Computed properties of Na2TaNbS6 (R3)

Na2TaNbS6 was modelled from Li2TaNbO6 (R3; itself made from LiNbO3 by substitution) by replacing O by S, then replacing Li by Na.

Structure relaxed by PBEsol in the program GPAW. Relaxed separately: the machine-learned potential PET-OMat-S.

Computing times, on virtual CPUs of a shared server
Method | k-points | One run
PBEsol (GPAW) | 5×5×5 | 1.8 min on 2 CPUs
PET-OMat-S | n/a | under 1 s on 1 CPU
One run is the wall time to compute the 10-atom cell from scratch, at fixed geometry with those k-points, plus any analysis of its bands, orbitals and charges, which differs between methods.

The formation energy's elemental references include the S8 molecule. In PBEsol, the conduction edge lies off the points of symmetry and was only roughly located, which at times puts the electron mass 10% or more off. In PBEsol, the valence edge lies off the points of symmetry and was only roughly located, which at times puts the hole mass 10% or more off.

The crystal is trigonal (R3). Its primitive cell in POSCAR format:
Na2TaNbS6
1.0
-6.2005 3.21 1.8533
-6.2005 0 -3.7066
-6.2005 -3.21 1.8533
Na S Nb Ta
2 6 1 1
Direct
0.6323 0.6323 0.6323
0.3662 0.3662 0.3662
0.4347 0.821 0.0101
0.0101 0.4347 0.821
0.821 0.0101 0.4347
0.5668 0.1761 0.9934
0.9934 0.5668 0.1761
0.1761 0.9934 0.5668
0.153 0.153 0.153
0.8465 0.8465 0.8465

Na has 6 S at 2.80 to 2.96 Å; Ta has 6 S at 2.35 to 2.53 Å; Nb has 6 S at 2.35 to 2.55 Å.

Property | Method and value
Band gap (eV) | PBEsol gives 1.35
Formation energy (eV/atom) | PBEsol gives −1.030, PET-OMat-S gives −1.002
Volume per atom (Å³) | PBEsol gives 22.13, PET-OMat-S gives 23.38
Bulk modulus (GPa) | PET-OMat-S gives 35
Harmonic-mean electron mass (m_e) | PBEsol gives 0.762
Harmonic-mean hole mass (m_e) | PBEsol gives 0.78

In PBEsol the gap is indirect; the valence edge is mainly S p; the conduction edge is mainly Nb d and Ta d.

At 0 K, PET-OMat-S finds no imaginary vibration in a supercell of 80 atoms.